HfTiVS4Te2 (Cm)

This crystal was derived from Hf2VS4Te2 (C2/m; itself made from HfS2 by substitution) by replacing 50% of the Hf by Ti in an ordered pattern.

Structure relaxed by r2SCAN+D3(BJ) in the program VASP. Also run on that structure: MS-PBEl (VASP). Relaxed separately: rev-vdW-DF2 (VASP).

Computing times, on virtual CPUs of a shared Intel Xeon server
Method | k-points | One run
r2SCAN+D3(BJ) (VASP) | 8×5×8 | not given
r2SCAN+D3(BJ) (GPAW) | 8×5×8 | 30 min on 8 CPUs
rev-vdW-DF2 (VASP) | 8×5×8 | not given
MS-PBEl (VASP) | 8×5×8 | not given
HSE06+D3(BJ) (VASP) | 5×3×5 | not given
PBEsol+DMFT (w2dynamics) | 10×6×10 | not given
One run is the wall time to compute the 9-atom cell from scratch, at fixed geometry with those k-points, plus any analysis of its bands, orbitals and charges, which differs between methods. DMFT's k-points and times are for primitive cells, which can have fewer atoms, and one run covers its bands and all the iterations of its loop.

r2SCAN+D3(BJ) tends to overstate a metal's moments. The formation energy's elemental references include the S8 molecule. MS-PBEl is a meta-GGA “made simple”, meant for molecules on metals. The density of states is a broadened average over interpolated bands, and can be 20% or more from the value at the Fermi level itself. The spins were started parallel, and another order may lie lower.

Monoclinic, Cm (No. 8), with a = 19.406 Å, b = 3.572 Å, c = 5.991 Å, β = 95.8°
S 2a (0.5571, 0, 0.236), 2a (0.4473, 0, 0.761), 2a (0.0967, 0, 0.761), 2a (0.9075, 0, 0.251)
V 2a (0.0029, 0, 0.999)
Te 2a (0.2295, 0, 0.245), 2a (0.7613, 0, 0.746)
Ti 2a (0.6399, 0, 0.991)
Hf 2a (0.3578, 0, 0.009)

Its r2SCAN+D3(BJ) energy of mixing from Hf2VS4Te2 and Ti2VS4Te2 in the C2/m structure is +5 meV/atom.

Formation energy (eV/atom): r2SCAN+D3(BJ) gives −1.228, rev-vdW-DF2 gives −1.093
Spin moment per atom (μB): r2SCAN+D3(BJ) gives 0.22, rev-vdW-DF2 gives 0.21, MS-PBEl gives 0.22
Volume per atom (Å³): r2SCAN+D3(BJ) gives 22.95, rev-vdW-DF2 gives 22.30
Density of states within 0.4 eV of E_F (states/eV per atom): r2SCAN+D3(BJ) gives 0.33, rev-vdW-DF2 gives 0.55, MS-PBEl gives 0.29

It has no band gap in r2SCAN+D3(BJ), and the states at the Fermi level are mainly V d and Te p. Dynamical mean-field theory (PBEsol+DMFT in w2dynamics; U = 3.7 eV and J = 0.57 eV on Ti d; U = 4.9 eV and J = 0.64 eV on V d; a static U of 3 eV on S p and 2 eV on Te p) describes the paramagnet at 600 K. Such results depend on U and J, and some true Mott insulators stay metals. The paramagnet is a bad metal, in which d electrons of V scatter too strongly to form quasiparticles, so it has no mass enhancement. It has unscreened d moments of up to 2.1 μB.